Relaxed structures: MoIr3

In MoIr3, a fraction x of the Ir atoms was replaced by Pd. Every composition used one cell of 8 atoms with 6 of these sites, and the atoms and the lattice relaxed.

MoIr3 (P63/mmc), relaxed in optB86b-vdW (VASP):
{"group": "P6_3/mmc", "cell": {"a": 5.519, "c": 4.4}, "sites": [["Ir", "6h", 0.1665, 0.333, 0.25], ["Mo", "2d", "1/3", "2/3", 0.75]]}

Mo2PdIr5 (Amm2), relaxed in PBEsol (our DFT code):
{"group": "Amm2", "cell": {"a": 4.375, "b": 5.497, "c": 9.489}, "sites": [["Ir", "2a", 0, 0, 0.1651], ["Ir", "4d", 0, 0.2493, 0.4158], ["Ir", "4e", 0.5, 0.2469, 0.0849], ["Mo", "2a", 0, 0, 0.6657], ["Mo", "2b", 0.5, 0, 0.3355], ["Pd", "2b", 0.5, 0, 0.8323]]}

Mo2PdIr5 (Amm2), relaxed in HSE06 (our DFT code):
{"group": "Amm2", "cell": {"a": 4.363, "b": 5.493, "c": 9.496}, "sites": [["Ir", "2b", 0.5, 0, 0.8352], ["Ir", "4d", 0, 0.2459, 0.9144], ["Ir", "4e", 0.5, 0.248, 0.5848], ["Mo", "2a", 0, 0, 0.6632], ["Mo", "2b", 0.5, 0, 0.3349], ["Pd", "2a", 0, 0, 0.1682]]}

MoPd2Ir (Cmcm), relaxed in PBEsol (our DFT code) (doubtful: the result may have an error that comes from the set-up or the analysis):
{"group": "Cmcm", "cell": {"a": 5.386, "b": 9.63, "c": 4.463}, "sites": [["Ir", "4c", 0, 0.1759, 0.75], ["Mo", "4c", 0, 0.3231, 0.25], ["Pd", "8g", 0.2474, 0.4225, 0.75]]}

MoPd2Ir (Cmcm), relaxed in optB86b-vdW (VASP) (doubtful: the result may have an error that comes from the set-up or the analysis):
{"group": "Cmcm", "cell": {"a": 5.417, "b": 9.702, "c": 4.494}, "sites": [["Ir", "4c", 0, 0.1762, 0.75], ["Mo", "4c", 0, 0.3229, 0.25], ["Pd", "8g", 0.2474, 0.4228, 0.75]]}

MoPd2Ir (Cmcm), relaxed in SOGGA11 (VASP) (doubtful: the result may have an error that comes from the set-up or the analysis):
{"group": "Cmcm", "cell": {"a": 5.425, "b": 9.742, "c": 4.498}, "sites": [["Ir", "4c", 0, 0.1772, 0.75], ["Mo", "4c", 0, 0.3203, 0.25], ["Pd", "8g", 0.2476, 0.4225, 0.75]]}

MoPd2Ir (Cmcm), relaxed in r2SCAN+SOC (our DFT code) (doubtful: the result may have an error that comes from the set-up or the analysis):
{"group": "Cmcm", "cell": {"a": 5.404, "b": 9.716, "c": 4.489}, "sites": [["Ir", "4c", 0, 0.1767, 0.75], ["Mo", "4c", 0, 0.3215, 0.25], ["Pd", "8g", 0.2476, 0.4233, 0.75]]}

MoPd2Ir (Cmcm), relaxed in HSE06 (our DFT code):
{"group": "Cmcm", "cell": {"a": 5.362, "b": 9.701, "c": 4.473}, "sites": [["Ir", "4c", 0, 0.1785, 0.75], ["Mo", "4c", 0, 0.3202, 0.25], ["Pd", "8g", 0.2477, 0.4234, 0.75]]}

MoPd2Ir (Cmcm), relaxed in HSEsol (our DFT code):
{"group": "Cmcm", "cell": {"a": 5.326, "b": 9.61, "c": 4.443}, "sites": [["Ir", "4c", 0, 0.1779, 0.75], ["Mo", "4c", 0, 0.3216, 0.25], ["Pd", "8g", 0.2477, 0.4233, 0.75]]}

MoPd2Ir (Cmcm), relaxed in LDA (SIESTA) (doubtful: the result may have an error that comes from the set-up or the analysis):
{"group": "Cmcm", "cell": {"a": 5.341, "b": 9.573, "c": 4.43}, "sites": [["Ir", "4c", 0, 0.1762, 0.75], ["Mo", "4c", 0, 0.3235, 0.25], ["Pd", "8g", 0.2476, 0.423, 0.75]]}

MoPd3 (P63/mmc), relaxed in SOGGA11 (VASP):
{"group": "P6_3/mmc", "cell": {"a": 5.501, "c": 4.597}, "sites": [["Mo", "2d", "1/3", "2/3", 0.75], ["Pd", "6h", 0.1708, 0.3417, 0.25]]}

MoPd3 (P63/mmc), relaxed in r2SCAN+SOC (our DFT code):
{"group": "P6_3/mmc", "cell": {"a": 5.475, "c": 4.581}, "sites": [["Mo", "2d", "1/3", "2/3", 0.75], ["Pd", "6h", 0.17, 0.34, 0.25]]}
